Computed properties of WMoRu6 (P-3m1)

The starting structure is that of WRu3 (P6_3/mmc), with 1/2 of the W replaced by Mo in one ordered arrangement.

Structure relaxed by r2SCAN in our DFT code. Also run on that structure: the hybrid HSE06 (our DFT code). Relaxed separately: PBEsol (our DFT code) and the machine-learned potential PET-OMAD-S.

Computing times, on virtual CPUs of a shared AMD EPYC server
Method | k-points | One run
r2SCAN (our DFT code) | 7×7×4 | 76 s on 1 CPU
r2SCAN (VASP) | 7×7×4 | not given
PBEsol (our DFT code) | 7×7×4 | 52 s on 1 CPU
r2SCAN+SOC (our DFT code) | 7×7×4 | 67 s on 4 CPUs
HSE06 (our DFT code) | 7×7×4 | 49 s on 12 CPUs
HSEsol (our DFT code) | 7×7×4 | 49 s on 12 CPUs
PET-OMAD-S | n/a | under 1 s on 1 CPU
One run is the wall time to compute the 16-atom cell from scratch, at fixed geometry with those k-points, plus any analysis of its bands, orbitals and charges, which differs between methods.

HSE06 tends to make a metal's bands too wide and its moments too large, so a GGA is often nearer to measurement. The density of states is a broadened average over interpolated bands, and can be 20% or more from the value at the Fermi level itself.

Property | r2SCAN | HSE06 | PBEsol | PET-OMAD-S
Formation energy (eV/atom) | −0.057 | n/a | −0.065 | −0.076
Volume per atom (Å³) | 14.01 | n/a | 13.82 | 13.81
Bulk modulus (GPa) | n/a | n/a | 335 | 304
Density of states within 0.4 eV of E_F (states/eV per atom) | 0.95 | 0.80 | 0.96 | n/a
Shear modulus (GPa) | n/a | n/a | 187 | 141
Debye temperature from elasticity (K) | n/a | n/a | 517 | 451
Highest phonon at Γ (cm⁻¹) | n/a | n/a | 260 | 265

It has no band gap in r2SCAN, and the states at the Fermi level are mainly Ru d. It has none in HSE06 or HSEsol either.

At 0 K, PBEsol finds no imaginary vibration at the zone centre.

The crystal is trigonal (P-3m1). Its primitive cell in extended XYZ format, in Å:
16
Lattice="2.732 -4.732 0 2.732 4.732 0 0 0 8.6677" pbc="T T T"
Mo 2.732 -1.577 1.076
Mo 2.732 1.577 7.591
Ru 2.732 -3.157 7.585
Ru 4.1 -0.787 7.585
Ru 1.364 -0.787 7.585
Ru 2.732 3.157 1.083
Ru 1.364 0.787 1.083
Ru 4.1 0.787 1.083
Ru 2.732 -3.153 3.25
Ru 4.097 -0.789 3.25
Ru 1.367 -0.789 3.25
Ru 2.732 3.153 5.418
Ru 1.367 0.789 5.418
Ru 4.097 0.789 5.418
W 2.732 -1.577 5.425
W 2.732 1.577 3.243